Relaxed structures: TiO2

One point defect at a time was put into TiO2: O vacancy (site 1 of 3); Ti vacancy. The perfect cell has 36 atoms. Its lattice was held, and the atoms relaxed.

TiO2 (C2221), relaxed in r2SCAN (our DFT code):
{"group": "C222_1", "cell": {"a": 5.905, "b": 10.227, "c": 9.626}, "sites": [["O", "4a", 0.0011, 0.5, 0.5], ["O", "4b", 0, "1/3", 0.75], ["O", "8c", 0.2489, 0.25, 0.0004], ["Ti", "8c", 0.0008, "1/3", 0.5623]]}

TiO2 (C2221), relaxed in LDA (CP2K):
{"group": "C222_1", "cell": {"a": 5.854, "b": 10.139, "c": 9.538}, "sites": [["O", "4a", 0.0001, 0.5, 0.5], ["O", "4b", 0, "1/3", 0.75], ["O", "8c", 0.2499, 0.25, 0], ["Ti", "8c", 0.0001, "1/3", 0.5622]]}

A neutral O vacancy (site 1 of 3) in TiO2 (C2221), 36-atom cell, relaxed in PBE (our DFT code):
35
Lattice="0 0 9.6833 8.9073 5.1427 0 -8.9073 5.1427 0" pbc="T T T"
O 1.421 2.468 0.002
O -0.005 5.141 0.001
O -1.43 7.815 0.002
O -5.783 5.073 0.087
O 1.618 7.609 0.083
Ti 5.821 6.922 0.531
Ti -5.936 6.822 0.606
Ti 0.028 6.867 0.606
O -3.143 1.815 2.344
O -5.94 6.837 2.428
O 0.017 6.868 2.428
Ti -2.992 1.731 4.167
Ti -5.934 6.84 4.254
Ti 0.02 6.866 4.254
O -4.448 2.573 4.845
O -1.484 2.573 4.757
O 1.486 2.566 4.845
O 0.005 5.144 4.842
O 5.939 5.148 4.761
O -4.448 7.715 4.838
O -1.475 7.722 4.845
O -5.929 5.14 4.922
O 1.495 7.713 4.918
Ti -0.012 3.42 5.43
Ti 5.942 3.448 5.43
Ti -5.908 3.414 5.516
O -5.765 3.329 7.34
O -0.018 3.417 7.255
O 5.939 3.45 7.255
Ti -0.036 3.416 9.077
Ti 5.928 3.461 9.077
Ti 3.079 8.504 9.153
O -1.628 2.674 9.595
O 5.774 5.21 9.598
O 4.449 2.57 9.68

A neutral O vacancy (site 1 of 3) in TiO2 (C2221), 36-atom cell, relaxed in r2SCAN (our DFT code):
35
Lattice="0 0 9.6255 8.857 5.1136 0 -8.857 5.1136 0" pbc="T T T"
O 1.414 2.451 0
O -0.002 5.113 0
O -1.417 7.775 0
O -5.745 5.043 0.087
O 1.616 7.564 0.085
Ti 5.778 6.89 0.522
Ti -5.9 6.782 0.601
Ti 0.032 6.83 0.601
O -3.13 1.807 2.327
O -5.906 6.795 2.413
O 0.019 6.831 2.413
Ti -2.978 1.721 4.139
Ti -5.903 6.8 4.229
Ti 0.018 6.828 4.229
O -1.478 2.559 4.727
O 5.903 5.118 4.729
O -4.426 2.558 4.814
O 1.475 2.551 4.814
O 0.002 5.114 4.813
O -4.426 7.671 4.811
O -1.47 7.677 4.814
O -5.899 5.111 4.897
O 1.484 7.669 4.895
Ti -0.015 3.4 5.397
Ti 5.906 3.428 5.397
Ti -5.875 3.394 5.486
O -0.02 3.396 7.212
O 5.906 3.433 7.212
O -5.728 3.307 7.299
Ti -0.035 3.396 9.024
Ti 5.897 3.444 9.024
Ti 3.076 8.45 9.104
O -1.619 2.661 9.538
O 5.741 5.183 9.54
O 4.427 2.556 9.624

A neutral O vacancy (site 1 of 3) in TiO2 (C2221), 36-atom cell, relaxed in LDA (CP2K):
35
Lattice="0 0 9.5377 8.7806 5.0695 0 -8.7806 5.0695 0" pbc="T T T"
O 1.398 2.422 -0.001
O 4.39 2.535 0
O 0 5.069 0
O -1.398 7.717 -0.001
O -5.68 4.993 0.093
O 1.616 7.492 0.092
Ti -3.064 1.769 0.506
Ti -5.848 6.721 0.594
Ti 0.036 6.773 0.594
O -3.122 1.803 2.294
O -5.855 6.732 2.391
O 0.023 6.774 2.391
Ti -2.956 1.707 4.091
Ti -5.853 6.738 4.192
Ti 0.019 6.77 4.192
O -1.467 2.536 4.672
O 5.851 5.073 4.672
O -4.39 2.535 4.77
O 1.462 2.531 4.77
O 4.391 2.535 4.767
O 0.001 5.069 4.768
O -1.46 7.609 4.769
O -5.85 5.066 4.865
O 1.469 7.603 4.865
Ti -0.018 3.369 5.346
Ti 5.854 3.401 5.345
Ti -5.824 3.363 5.447
O -0.023 3.366 7.146
O 5.854 3.407 7.146
O -5.659 3.267 7.244
Ti -0.036 3.365 8.944
Ti 5.848 3.418 8.943
Ti -5.717 3.3 9.032
O -1.616 2.646 9.445
O 5.68 5.145 9.446

A neutral Ti vacancy in TiO2 (C2221), 36-atom cell, spin-polarized, relaxed in PBE (our DFT code):
35
Lattice="0 0 9.6833 8.9073 5.1427 0 -8.9073 5.1427 0" pbc="T T T"
O 1.316 2.743 0
O -5.9 4.936 0.113
O 5.69 4.962 0.105
O -1.693 7.691 0.086
Ti -0.088 6.844 0.611
Ti 5.871 6.769 0.621
O -4.466 7.247 1.009
O 3.748 2.567 1.993
O 5.904 6.761 2.464
O -0.077 6.902 2.458
Ti 3.129 1.809 3.964
Ti -2.927 1.69 4.281
Ti 0.015 6.909 4.274
O 1.641 2.611 4.511
O -5.827 5.244 4.476
O -1.402 2.559 4.755
O 0.076 5.182 4.836
O -4.381 7.724 4.78
O 1.537 7.789 4.77
O -4.385 2.622 4.858
O 5.967 5.14 5.054
O -1.455 7.745 5.05
Ti 0.116 3.416 5.334
Ti -5.886 3.547 5.337
Ti -2.969 8.561 5.62
O 0.141 3.338 7.095
O -5.938 3.63 7.119
O -3.27 8.383 7.456
Ti -0.056 3.388 9.022
Ti 2.917 8.526 9.008
Ti -3.217 8.416 9.275
O -1.585 2.378 9.628
O 4.405 7.639 9.643
O 1.34 7.709 9.573
O -0.163 5.188 9.673

A neutral Ti vacancy in TiO2 (C2221), 36-atom cell, spin-polarized, relaxed in r2SCAN (our DFT code):
35
Lattice="0 0 9.6255 8.857 5.1136 0 -8.857 5.1136 0" pbc="T T T"
O -0.15 5.107 0.025
O 5.686 4.913 0.144
O -1.669 7.604 0.058
O -5.726 4.86 0.159
Ti 5.827 6.706 0.621
Ti -0.09 6.764 0.598
O -4.287 7.28 1.182
O 3.658 2.609 2.007
O -0.092 6.877 2.435
O 5.856 6.725 2.45
Ti 3.133 1.852 3.916
Ti -0.001 6.9 4.242
Ti -2.916 1.694 4.261
O -5.782 5.243 4.42
O 1.637 2.636 4.458
O -1.398 2.566 4.704
O 1.526 7.79 4.7
O -4.372 2.639 4.814
O 4.504 2.604 4.772
O 0.074 5.186 4.806
O -1.45 7.729 5.043
O 5.926 5.143 5.066
Ti 0.119 3.419 5.281
Ti -5.86 3.568 5.263
Ti 5.898 3.422 5.631
O 0.132 3.325 7.03
O -5.938 3.606 7.068
O 5.569 3.218 7.45
Ti 2.884 8.392 8.893
Ti -0.054 3.323 8.953
Ti -3.207 8.337 9.271
O 4.325 7.54 9.544
O 1.333 7.621 9.46
O -1.61 2.343 9.555
O 1.282 2.616 9.569
